La2AgAuIn2Ga4 (C2)

This crystal was built from LaAuInGa2 (Imm2) by replacing 50% of the Au by Ag in an ordered pattern.

How was it computed?
We optimised the atoms and lattice with plane-wave r2SCAN in our DFT code, keeping the symmetry. For comparison we relaxed it with the hybrid HSE06 (our DFT code), PBEsol (our DFT code) and the machine-learned potential SevenNet-0.

Computing times, on virtual CPUs of a shared AMD EPYC server
Method | k-points | One run
r2SCAN (our DFT code) | 6×5×6 | 2.8 min on 1 CPU
PBEsol (our DFT code) | 6×5×6 | 1.7 min on 1 CPU
r2SCAN+SOC (our DFT code) | 6×5×6 | 2.3 min on 4 CPUs
OFR2 (VASP) | 6×5×6 | not given
HSE06 (our DFT code) | 6×5×6 | 90 s on 8 CPUs
SevenNet-0 | n/a | under 1 s on 1 CPU
One run is the wall time to compute the 10-atom cell from scratch, at fixed geometry with those k-points, plus any analysis of its bands, orbitals and charges, which differs between methods.

HSE06 tends to make a metal's bands too wide and its moments too large, so a GGA is often nearer to measurement. The density of states is a broadened average over interpolated bands, and can be 20% or more from the value at the Fermi level itself.

Where are the atoms?
The crystal is monoclinic, C2 (No. 5), with a = 6.235 Å, b = 11.345 Å, c = 6.272 Å, β = 91.0°. Its sites are Ga 2a (0, 0.5923, 0), 2b (0, 0.0923, 1/2), 4c (0.249, 0.2376, 0.249); In 4c (0.249, 0.7385, 0.251); La 2a (0, 0.0012, 0), 2b (0, 0.5005, 1/2); Ag 2b (0, 0.8718, 1/2); Au 2a (0, 0.3726, 0).

What is known of its stability?
At 0 K, r2SCAN finds no imaginary vibration at the zone centre.

What does the calculation predict?
Property | Method and value
Formation energy (eV/atom) | r2SCAN gives −0.596, HSE06 gives −0.599, PBEsol gives −0.551, SevenNet-0 gives −0.518
Volume per atom (Å³) | r2SCAN gives 22.18, HSE06 gives 22.26, PBEsol gives 21.59, SevenNet-0 gives 22.79
Bulk modulus (GPa) | PBEsol gives 81, SevenNet-0 gives 70
Density of states within 0.4 eV of E_F (states/eV per atom) | r2SCAN gives 0.30, HSE06 gives 0.24, PBEsol gives 0.32
Shear modulus (GPa) | PBEsol gives 35, SevenNet-0 gives 13
Debye temperature from elasticity (K) | PBEsol gives 243, SevenNet-0 gives 154

It has no band gap in r2SCAN. It has none in HSE06 either. mBEEF in the program VASP has no result, as its relaxation didn't settle in 14 steps.